Crystal record: Ag3Sc2Au2Zn (P-4m2)

Ag3Sc2Au2Zn was modelled from Mg3Sc2Au2Zn (P-4m2) by replacing Mg by Ag.

We optimised the atoms and lattice with plane-wave r2SCAN in our DFT code, keeping the symmetry. For comparison we relaxed it with the hybrid HSE06 (our DFT code) and PBEsol (our DFT code).

Computing times, on virtual CPUs of a shared AMD EPYC server
Method | k-points | One run
r2SCAN (our DFT code) | 8×8×6 | 1.8 min on 1 CPU
r2SCAN (VASP) | 8×8×6 | not given
PBEsol (our DFT code) | 8×8×6 | 56 s on 1 CPU
OFR2 (VASP) | 8×8×6 | not given
r2SCAN+SOC (our DFT code) | 8×8×6 | 2.1 min on 6 CPUs
HSE06 (our DFT code) | 7×7×5 | 2.1 min on 6 CPUs
One run is the wall time to compute the 8-atom cell from scratch, at fixed geometry with those k-points, plus any analysis of its bands, orbitals and charges, which differs between methods.

The cell's proportions changed by 29% as it relaxed. A machine-learned potential finds that this structure, once disturbed, distorts and gains at least 8 meV per atom. HSE06 tends to make a metal's bands too wide and its moments too large, so a GGA is often nearer to measurement. The density of states is a broadened average over interpolated bands, and can be 20% or more from the value at the Fermi level itself.

data_Ag3Sc2Au2Zn
_symmetry_space_group_name_H-M 'P-4m2'
_symmetry_Int_Tables_number 115
_cell_length_a 4.251
_cell_length_b 4.251
_cell_length_c 7.843
_cell_angle_alpha 90
_cell_angle_beta 90
_cell_angle_gamma 90
loop_
_atom_site_label
_atom_site_fract_x
_atom_site_fract_y
_atom_site_fract_z
Ag1 0 0 0
Ag2 0.5 0 0.2573
Sc1 0 0.5 0.2508
Zn1 0.5 0.5 0.5
Au1 0.5 0.5 0
Au2 0 0 0.5

Formation energy (eV/atom): r2SCAN gives −0.414, HSE06 gives −0.404, PBEsol gives −0.427
Volume per atom (Å³): r2SCAN gives 17.72, HSE06 gives 17.98, PBEsol gives 17.22
Bulk modulus (GPa): PBEsol gives 117
Density of states at E_F (states/eV per atom): r2SCAN gives 0.44, HSE06 gives 0.33, PBEsol gives 0.45
Shear modulus (GPa): PBEsol gives 39
Debye temperature from elasticity (K): PBEsol gives 248

It has no band gap in r2SCAN. It has none in HSE06 either. The machine-learned potential SevenNet-l3i5 disagrees on the shear modulus, giving 22 GPa.

At 0 K, PBEsol finds no imaginary vibration at the zone centre, though the machine-learned potential SevenNet-l3i5 finds a vibration that is very soft or unstable.